Relaxed structures: InGa3As2Sb2

Films of InGa3As2Sb2 with (11-20) faces were cut to different thicknesses. Each has the bulk's composition, and bare surfaces. The in-plane lattice was held at the bulk's, and all atoms relaxed.

InGa3As2Sb2 (P3m1), relaxed in r2SCAN:
{"group": "P3m1", "cell": {"a": 4.234, "c": 14.068}, "sites": [["As", "1a", 0, 0, 0.433], ["As", "1a", 0, 0, 0.9483], ["Ga", "1a", 0, 0, 0.257], ["Ga", "1c", "2/3", "1/3", 0.0003], ["Ga", "1c", "2/3", "1/3", 0.4846], ["In", "1a", 0, 0, 0.7611], ["Sb", "1c", "2/3", "1/3", 0.19], ["Sb", "1c", "2/3", "1/3", 0.6736]]}

The (11-20) surface of InGa3As2Sb2 (P3m1), 4.3 Å film, relaxed in r2SCAN:
16
Lattice="14.0696 0 0 0 7.3321 0 0 0 15.1455" pbc="T T F"
Sb 4.68 6.02 5.954
Sb 11.52 5.959 6.189
As 0.921 3.787 6.51
As 8.071 3.764 6.535
Ga 7.002 5.848 7.162
Ga 10.334 3.931 7.334
In 3.383 3.974 7.348
Ga 13.913 5.822 7.251
In 3.383 0.308 7.798
Ga 10.334 0.265 7.812
Ga 13.913 2.156 7.895
Ga 7.002 2.182 7.983
As 0.921 0.121 8.635
As 8.071 0.098 8.61
Sb 11.52 2.293 8.956
Sb 4.68 2.354 9.191

The (11-20) surface of InGa3As2Sb2 (P3m1), 4.3 Å film, relaxed in PBE:
16
Lattice="14.2379 0 0 0 7.432 0 0 0 15.1455" pbc="T T F"
Sb 4.735 6.087 5.941
Sb 11.659 6.033 6.164
As 0.932 3.847 6.477
As 8.171 3.825 6.5
Ga 7.087 5.932 7.172
Ga 10.458 3.983 7.341
Ga 14.08 5.908 7.254
In 3.418 4.022 7.355
In 3.418 0.306 7.791
Ga 10.458 0.267 7.804
Ga 14.08 2.192 7.891
Ga 7.087 2.216 7.973
As 8.171 0.109 8.646
As 0.932 0.131 8.669
Sb 11.659 2.317 8.982
Sb 4.735 2.371 9.205

The (11-20) surface of InGa3As2Sb2 (P3m1), 6.4 Å film, relaxed in r2SCAN:
24
Lattice="14.0696 0 0 0 7.3321 0 0 0 17.2911" pbc="T T F"
Sb 4.615 6.363 6.055
Sb 11.434 6.27 6.253
As 0.758 3.565 6.454
As 8.002 3.589 6.487
In 3.312 4.021 6.778
Ga 10.328 4.017 6.96
Ga 6.993 5.746 7.01
Ga 13.881 5.723 7.051
As 8.036 0.005 8.646
Sb 11.515 2.349 8.646
Sb 4.649 2.404 8.646
Ga 0.17 2.52 8.646
Ga 7.351 2.528 8.646
In 3.598 7.113 8.646
Ga 10.552 7.148 8.646
As 0.887 7.328 8.646
Ga 13.881 5.723 10.24
Ga 10.328 4.017 10.331
Ga 6.993 5.746 10.281
In 3.312 4.021 10.513
As 0.758 3.565 10.837
As 8.002 3.589 10.805
Sb 11.434 6.27 11.038
Sb 4.615 6.363 11.237

The (11-20) surface of InGa3As2Sb2 (P3m1), 6.4 Å film, relaxed in PBE:
24
Lattice="14.2379 0 0 0 7.432 0 0 0 17.2911" pbc="T T F"
Sb 4.667 6.447 6.029
Sb 11.568 6.356 6.219
As 0.766 3.613 6.415
As 8.093 3.634 6.445
In 3.352 4.078 6.766
Ga 10.452 4.074 6.945
Ga 7.076 5.822 6.996
Ga 14.046 5.801 7.033
As 0.896 0 8.646
As 8.134 0.009 8.646
Sb 4.705 2.427 8.646
Sb 11.654 2.376 8.646
Ga 0.179 2.576 8.646
Ga 7.446 2.583 8.646
In 3.64 7.197 8.646
Ga 10.684 7.229 8.646
Ga 10.452 4.074 10.346
Ga 7.076 5.822 10.295
Ga 14.046 5.801 10.258
In 3.352 4.078 10.525
As 8.093 3.634 10.846
As 0.766 3.613 10.876
Sb 11.568 6.356 11.072
Sb 4.667 6.447 11.262

The (11-20) surface of InGa3As2Sb2 (P3m1), 8.6 Å film, relaxed in r2SCAN:
32
Lattice="14.0696 0 0 0 7.3321 0 0 0 19.4366" pbc="T T F"
Sb 4.637 6.281 5.89
Sb 11.422 6.222 6.207
As 0.755 3.618 6.588
As 7.99 3.628 6.639
In 3.304 4.082 6.923
Ga 10.306 4.059 7.114
Ga 6.926 5.767 7.105
Ga 13.808 5.74 7.182
In 3.525 7.203 8.344
Ga 10.516 7.221 8.507
As 0.861 0.011 8.66
As 8.021 0.009 8.658
Sb 4.608 2.414 8.725
Sb 11.483 2.37 8.728
Ga 0.124 2.463 8.679
Ga 7.292 2.458 8.692
Sb 11.483 6.036 10.709
Sb 4.608 6.08 10.711
Ga 7.292 6.124 10.745
As 0.861 3.677 10.776
As 8.021 3.675 10.779
Ga 0.124 6.129 10.758
Ga 10.516 3.555 10.929
In 3.525 3.537 11.092
Ga 10.306 0.393 12.323
Ga 6.926 2.101 12.332
Ga 13.808 2.074 12.254
In 3.304 0.416 12.513
As 0.755 7.284 12.849
As 7.99 7.294 12.797
Sb 11.422 2.556 13.229
Sb 4.637 2.615 13.547

The (11-20) surface of InGa3As2Sb2 (P3m1), 8.6 Å film, relaxed in PBE:
32
Lattice="14.2379 0 0 0 7.432 0 0 0 19.4366" pbc="T T F"
Sb 4.69 6.358 5.845
Sb 11.558 6.303 6.16
As 0.763 3.666 6.536
As 8.08 3.673 6.584
In 3.342 4.138 6.901
Ga 10.427 4.117 7.089
Ga 7.007 5.842 7.078
Ga 13.972 5.816 7.156
In 3.571 7.302 8.322
Ga 10.647 7.315 8.489
As 0.873 0.015 8.647
As 8.117 0.013 8.646
Sb 4.661 2.445 8.722
Sb 11.622 2.4 8.719
Ga 0.13 2.507 8.664
Ga 7.382 2.502 8.677
Sb 11.622 6.116 10.718
Sb 4.661 6.161 10.715
As 0.873 3.731 10.789
As 8.117 3.729 10.791
Ga 0.13 6.223 10.773
Ga 7.382 6.218 10.76
Ga 10.647 3.599 10.948
In 3.571 3.586 11.114
Ga 10.427 0.4 12.348
Ga 13.972 2.1 12.28
Ga 7.007 2.126 12.358
In 3.342 0.422 12.536
As 0.763 7.382 12.901
As 8.08 7.389 12.852
Sb 11.558 2.587 13.277
Sb 4.69 2.642 13.591

The (11-20) surface of InGa3As2Sb2 (P3m1), 10.7 Å film, relaxed in r2SCAN:
40
Lattice="14.0696 0 0 0 7.3321 0 0 0 21.5821" pbc="T T F"
Sb 4.63 6.347 5.945
Sb 11.413 6.259 6.271
As 0.718 3.618 6.607
As 7.975 3.633 6.656
In 3.275 4.103 6.806
Ga 10.292 4.073 7.085
Ga 13.792 5.736 7.241
Ga 6.907 5.762 7.161
In 3.509 7.203 8.428
Sb 4.623 2.411 8.528
Ga 10.495 7.226 8.581
As 0.845 0.013 8.737
As 8.003 0.007 8.741
Sb 11.475 2.363 8.656
Ga 0.095 2.467 8.712
Ga 7.289 2.465 8.719
As 0.823 3.642 10.791
In 3.479 3.563 10.791
As 8.027 3.645 10.791
Ga 10.518 3.609 10.791
Ga 0.095 6.086 10.791
Sb 4.584 6.115 10.791
Ga 7.261 6.078 10.791
Sb 11.456 6.087 10.791
As 0.845 0.013 12.845
As 8.003 0.007 12.841
Sb 11.475 2.363 12.926
Ga 0.095 2.467 12.87
Ga 7.289 2.465 12.863
Ga 10.495 7.226 13.001
Sb 4.623 2.411 13.054
In 3.509 7.203 13.154
Ga 13.792 5.736 14.341
Ga 6.907 5.762 14.421
Ga 10.292 4.073 14.498
In 3.275 4.103 14.776
As 7.975 3.633 14.926
As 0.718 3.618 14.975
Sb 11.413 6.259 15.311
Sb 4.63 6.347 15.637

The (11-20) surface of InGa3As2Sb2 (P3m1), 10.7 Å film, relaxed in PBE:
40
Lattice="14.2379 0 0 0 7.432 0 0 0 21.5821" pbc="T T F"
Sb 4.681 6.431 5.89
Sb 11.55 6.341 6.21
As 0.724 3.666 6.541
As 8.063 3.679 6.589
In 3.312 4.16 6.761
Ga 10.413 4.13 7.041
Ga 6.988 5.838 7.119
Ga 13.958 5.813 7.2
In 3.553 7.298 8.399
Sb 4.675 2.44 8.5
Ga 10.624 7.317 8.548
Sb 11.612 2.391 8.627
As 0.856 0.015 8.71
As 8.098 0.01 8.714
Ga 0.1 2.509 8.682
Ga 7.378 2.508 8.69
In 3.529 3.614 10.791
As 0.837 3.693 10.791
As 8.124 3.697 10.791
Ga 10.651 3.658 10.791
Ga 0.099 6.169 10.791
Sb 4.637 6.199 10.791
Ga 7.349 6.164 10.791
Sb 11.592 6.171 10.791
As 0.856 0.015 12.872
As 8.098 0.01 12.868
Ga 0.1 2.509 12.9
Ga 7.378 2.508 12.892
Sb 11.612 2.391 12.955
Ga 10.624 7.317 13.034
Sb 4.675 2.44 13.082
In 3.553 7.298 13.183
Ga 13.958 5.813 14.382
Ga 10.413 4.13 14.541
Ga 6.988 5.838 14.463
In 3.312 4.16 14.821
As 0.724 3.666 15.041
As 8.063 3.679 14.993
Sb 11.55 6.341 15.372
Sb 4.681 6.431 15.692
